Crystal record: MgZnCd6S3Se5 (Cm)

This crystal was built from Mg2Cd6S3Se5 (Cm; itself made from CdSe by substitution) by replacing 50% of the Mg by Zn in an ordered pattern.

VASP relaxed the cell in PBE, with PBE PAW potentials (Mg, S, Zn, Se, Cd), a 450 eV cutoff, Gaussian smearing of 0.02 eV. That geometry also served for the hybrid HSE06 (VASP). A copy was also relaxed with the machine-learned potential PET-OMat-S.

Computing times, on virtual CPUs of a shared server
Method | k-points | One run
PBE (VASP) | 6×3×6 | 2.1 min on 12 CPUs
r2SCAN (VASP) | 6×3×6 | 13 min on 16 CPUs
HSE06 (VASP) | 3×2×3 | 4.5 min on 16 CPUs
PET-OMat-S | n/a | under 1 s on 1 CPU
One run is the wall time to compute the 16-atom cell from scratch, at fixed geometry with those k-points, plus any analysis of its bands, orbitals and charges, which differs between methods.

The formation energy's elemental references include the S8 molecule.

The crystal is monoclinic (Cm). Its primitive cell in POSCAR format:
MgZnCd6S3Se5
1.0
-4.2553 0 0
0 1.9007 7.1257
2.1276 12.4647 -7.1413
Zn Mg S Se Cd
1 1 3 5 6
Direct
0.6293 0.9663 0.2586
0.129 0.46 0.258
0.7144 0.0499 0.4288
0.2175 0.5483 0.4349
0.8399 0.5062 0.6798
0.1023 0.7777 0.2045
0.5997 0.2581 0.1994
0.4676 0.7974 0.9353
0.9696 0.3061 0.9391
0.3395 0.0062 0.6789
0.2431 0.9106 0.4862
0.747 0.4122 0.494
0.3709 0.6956 0.7418
0.0059 0.676 0.0118
0.8732 0.2152 0.7463
0.503 0.1658 0.006

Property | Method and value
Band gap (eV) | PBE gives 0.84, HSE06 gives 1.83
Formation energy (eV/atom) | PBE gives −0.713, PET-OMat-S gives −0.720
Volume per atom (Å³) | PBE gives 27.23, PET-OMat-S gives 27.29
Bulk modulus (GPa) | PET-OMat-S gives 49

In PBE the gap is direct; the valence edge is mainly Se p; the conduction edge is mainly Cd s and Se s. Local-orbital LDA in the program SIESTA disagrees on the volume per atom, giving 24.83 Å³.

At 0 K, PET-OMat-S finds no imaginary vibration in a supercell of 32 atoms.